Trigonal CaPbSeO6 from first principles

CaPbSeO6 was modelled from CaGeSeO6 (P312) by replacing Ge by Pb.

Method
Our DFT code relaxed the cell in r2SCAN, with our DFT code's soft PAW datasets, plane waves to 500 eV, Gaussian smearing of 0.02 eV. That geometry also served for G0W0@PBE (VASP). A copy was also relaxed with PBEsol (our DFT code) and the hybrid HISS+SOC (our DFT code).

Computing times, on virtual CPUs of a shared AMD EPYC server
Method | k-points | One run
r2SCAN (our DFT code) | 7×7×5 | 44 s on 1 CPU
PBEsol (our DFT code) | 7×7×5 | 25 s on 1 CPU
r2SCAN+rVV10 (our DFT code) | 7×7×5 | 21 s on 1 CPU
HSE06 (our DFT code) | 4×4×3 | 56 s on 1 CPU
HISS+SOC (our DFT code) | 4×4×3 | 3.6 min on 2 CPUs
G0W0@PBE (VASP) | 4×4×4 | not given
evGW0@PBEsol (VASP) | 4×4×3 | not given
RPA@r2SCAN (VASP) | n/a | not given
G0W0+BSE (VASP) | 7×7×6 | not given
One run is the wall time to compute the 9-atom cell from scratch, at fixed geometry with those k-points, plus any analysis of its bands, orbitals and charges, which differs between methods. Semilocal runs correct the energies, forces and stresses of HSE06 (our DFT code) and HISS+SOC (our DFT code) for a coarse k-mesh, and a single run's time leaves them out. The time of a method with +BSE in its name includes its semilocal bands and screening, but not the run whose gap it borrows. The RPA's time for a cell covers about twenty starts of its program, on the primitive cell and several k-meshes, which count as one run.

The G0W0@PBE gap is rough, as its basis and k-mesh aren't fully converged. HISS is a doubly range-separated hybrid on PBE, with exact exchange only at middle range.

Structure
The crystal is trigonal, P312 (No. 149), with a = 5.261 Å, c = 4.953 Å. Its sites are O 6l (0.6588, 0.0494, 0.286); Ca 1a (0, 0, 0); Pb 1d (1/3, 2/3, 1/2); Se 1f (2/3, 1/3, 1/2). Ca has 6 O at 2.40 Å; Pb has 6 O at 2.16 Å; Se has 6 O at 1.81 Å.

Properties
Band gap (eV): r2SCAN gives 2.08, G0W0@PBE gives 3.04, PBEsol gives 1.57, HISS+SOC gives 4.40
Formation energy (eV/atom): r2SCAN gives −1.359, PBEsol gives −1.318
Volume per atom (Å³): r2SCAN gives 13.19, PBEsol gives 13.18, HISS+SOC gives 12.87
Mean static permittivity: r2SCAN gives 12.4, PBEsol gives 13.4
Bulk modulus (GPa): PBEsol gives 97, HISS+SOC gives 111
Harmonic-mean electron mass (m_e): r2SCAN gives 0.408, PBEsol gives 0.383, HISS+SOC gives 0.440
Mean electronic permittivity: r2SCAN gives 3.95, PBEsol gives 4.35

In r2SCAN the gap is indirect; the valence edge is mainly O p. The self-consistent evGW0@PBEsol in the program VASP gives a band gap of 3.33 eV. SOGGA11 in the program VASP disagrees on the harmonic-mean electron mass, giving 0.580 m_e. Excitons were added by the Bethe-Salpeter equation (G0W0+BSE, in VASP), on r2SCAN bands moved rigidly to the gap of G0W0@PBE. In tests, such excitons' binding energies lay 10 to 90% above those of published calculations. The ions are held still. In a polar crystal their screening weakens the real binding, at times severalfold if it is well under 1 eV. The equation's k-mesh and limited bands can put its refractive index 5% off, or 10% near the absorption edge. Too narrow a borrowed gap puts the excitons too low by as much, and an index too high. In G0W0+BSE, the lowest direct exciton's binding energy is 0.57 eV and the mean refractive index at 589 nm is 2.16. The binding energy counts from the smallest direct gap, and that exciton is dark or weak.

Stability
At 0 K, r2SCAN finds no imaginary vibration at the zone centre. The RPA's numerical error is about 5 meV per atom in a crystal with a clear gap and 15 in one without, or at times three times that, so it doesn't resolve smaller differences. In RPA@r2SCAN (VASP), at the r2SCAN geometry, this crystal's formation energy from the elements is −1.388 eV/atom.